Computed properties of AgCuSn2 (Pmm2)

This crystal was derived from AgCuAl2 (Pmm2; itself made from AgAl by substitution) by replacing Al by Sn.

How was it computed?
PBEsol: plane-wave DFT (VASP), gave the structure
PET-MAD-S 1.6: machine-learned potential, relaxed for itself

Computing times, on virtual CPUs of a shared server
Method | k-points | One run
PBEsol (VASP) | 14×9×8 | 2.8 min on 1 CPU
LAK (VASP) | 14×9×8 | 7.3 min on 2 CPUs
PET-MAD-S 1.6 | n/a | under 1 s on 1 CPU
One run is the wall time to compute the 4-atom cell from scratch, at fixed geometry with those k-points, plus any analysis of its bands, orbitals and charges, which differs between methods.

The cell's proportions changed by 24% as it relaxed. A machine-learned potential finds that this structure, once disturbed, distorts and gains at least 86 meV per atom. The plasma energy is the unscreened one, from the bands' slopes on the Fermi surface, which was sampled on a fine grid of its own, and not on the k-mesh. It is not the plasmon's energy, which is shifted by transitions between bands. Among metals that have been measured, Drude fits to optical data mostly come within 10% of such values for simple and noble metals. They are up to about 40% lower for transition metals and their compounds, and lower still for strongly correlated ones. The mean over directions is a root mean square. The product ρλ of resistivity and mean free path follows from the Fermi surface alone, which was sampled on a fine grid of its own, and not on the k-mesh. It assumes one mean free path λ for all electrons, and gives neither ρ nor λ by itself. The smaller it is, the less resistivity a thin film's or wire's surfaces add. As a guide to real films it is rough: among metals that have been measured, fits to resistivity against thickness match it for some, and are larger for most, at times tenfold. The mean over directions is a harmonic one.

Where are the atoms?
The crystal is orthorhombic (Pmm2). Its primitive cell in extended XYZ format, in Å:
4
Lattice="3.1986 0 0 0 4.2235 0 0 0 6.1688" pbc="T T T"
Sn 1.599 2.112 6.167
Sn 0 2.112 2.759
Cu 1.599 0 2.666
Ag 0 0 4.859

What does the calculation predict?
Property | PBEsol | PET-MAD-S 1.6
Formation energy (eV/atom) | 0.129 | 0.226
Volume per atom (Å³) | 20.83 | 21.23
Drude plasma energy (mean over directions), in eV | 7.34 | n/a
Resistivity times mean free path, ρλ (mean over directions), in 10⁻¹⁶ Ω m² | 10.8 | n/a

It has no band gap in PBEsol.

What is known of its stability?
At 0 K, PET-MAD-S 1.6 finds it unstable against strain. In PBEsol it is unstable against its elements.